Crystal record: NiVOF5 (P32)

The starting structure is that of V2OF5 (P32), with the V on one of its sites replaced by Ni.

VASP relaxed the atoms and the lattice in PBE+U, with PBE PAW potentials (O, F, V_pv, Ni_pv), a 520 eV cutoff, Gaussian smearing of 0.05 eV, U = 3.25 eV on V d, U = 6.2 eV on Ni d and 5×5×2 k-points along the computed cell's own vectors. r2SCAN was run once at that geometry, with no U, from the same starting spins. The spins are collinear and spin–orbit coupling is left out, so no moment has an orbital part. An atom's moment is the part within a sphere round it, so the atoms' moments needn't add up to the cell's. In a test, such moments on V to Ni lay typically 0.2 to 0.4 μB from measured ordered moments. In a test, a search of spin orders like the one below ended with antiparallel spins for three in four known antiferromagnets, and with parallel ones for seven in eight ferromagnets.

Computing times, on virtual CPUs of a shared Intel Xeon server
Method | k-points | Work | Runs | Total CPU time
PBE+U (VASP) | 5×5×2 | 1 cell of 24 atoms, relaxed | 8 | 13 h
r2SCAN (VASP) | 5×5×2 | 1 cell of 24 atoms, fixed geometry | 1 | 4 h
A total includes any relaxation, mostly from another method's geometry, and further runs for band edges, spin states, other properties or references, whose cells and meshes can differ.

The PBE+U formation energy is against the pure elements, each relaxed by the same method but with no U on V or Ni. It includes the fitted corrections of Wang et al. (2021) that the Materials Project uses: −0.687 eV for each O, −0.462 eV for each F, −1.700 eV for each V and −2.541 eV for each Ni. In a test on known compounds, such values lay typically 0.05 eV per atom from measured enthalpies, and over 0.18 in one case of ten. It doesn't show whether the crystal is stable against other compounds.

The crystal is trigonal (P32). Its 24-atom cell in JSON:
{"lattice_angstrom": [[5.2152, 0.0, 0.0], [-2.6076, 4.5165, 0.0], [0.0, 0.0, 13.3863]], "species": ["O", "O", "O", "F", "F", "F", "F", "F", "F", "F", "F", "F", "F", "F", "F", "F", "F", "F", "V", "V", "V", "Ni", "Ni", "Ni"], "fractional": [[0.6035, 0.694, 0.7549], [0.306, 0.9096, 0.4216], [0.0904, 0.3965, 0.0883], [0.4222, 0.0722, 0.7545], [0.7402, 0.7386, 0.4226], [0.2614, 0.0015, 0.0893], [0.9256, 0.9394, 0.9162], [0.0606, 0.9862, 0.5829], [0.396, 0.6424, 0.2482], [0.5824, 0.2639, 0.2445], [0.3576, 0.7536, 0.9148], [0.6814, 0.4176, 0.5779], [0.0138, 0.0744, 0.2496], [0.9985, 0.2598, 0.756], [0.65, 0.5778, 0.0879], [0.9278, 0.35, 0.4212], [0.7361, 0.3186, 0.9112], [0.2464, 0.604, 0.5815], [0.024, 0.6942, 0.4934], [0.6702, 0.976, 0.8268], [0.3058, 0.3298, 0.1601], [0.9943, 0.6502, 0.9987], [0.3498, 0.3442, 0.6654], [0.6558, 0.0057, 0.332]]}

Spin moments in μB, in the same order of atoms:
PBE+U: 0.01 −0.01 0.01 0.01 −0.01 0.01 0.01 0.01 −0.01 −0.02 0.01 0.02 −0.01 0.01 0.01 −0.01 0.02 0.01 −0.01 0.06 0.01 1.84 1.84 −1.84
r2SCAN: 0.04 −0.04 0.04 0.02 −0.02 0.02 0.02 0.02 −0.02 −0.03 0.02 0.04 −0.02 0.02 0.02 −0.02 0.04 0.02 0.00 0.04 0.00 1.76 1.76 −1.76

Property | Method and value
Net spin moment of the 24-atom cell | PBE+U gives 2.00 μB, r2SCAN gives 1.98 μB
Formation energy | PBE+U gives −2.587 eV/atom
Volume | PBE+U gives 13.14 Å³ per atom

In PBE+U the state given has antiparallel spins that don't cancel, and a gap at the computed k-points. Its spins started with sizes of 1 μB on Ni. The crystal was first relaxed from a start with parallel spins, and one other pattern of signs was then tried at that geometry. That lay 1 meV per atom of Ni below the first state, so it was relaxed in its turn and is the one given. The first had parallel spins, with a net moment of 6.00 μB for this cell. So small a difference leaves the true order open. The relaxation kept the symmetry of the atoms and their starting spins. Any distortions of under 0.02 Å were then averaged out.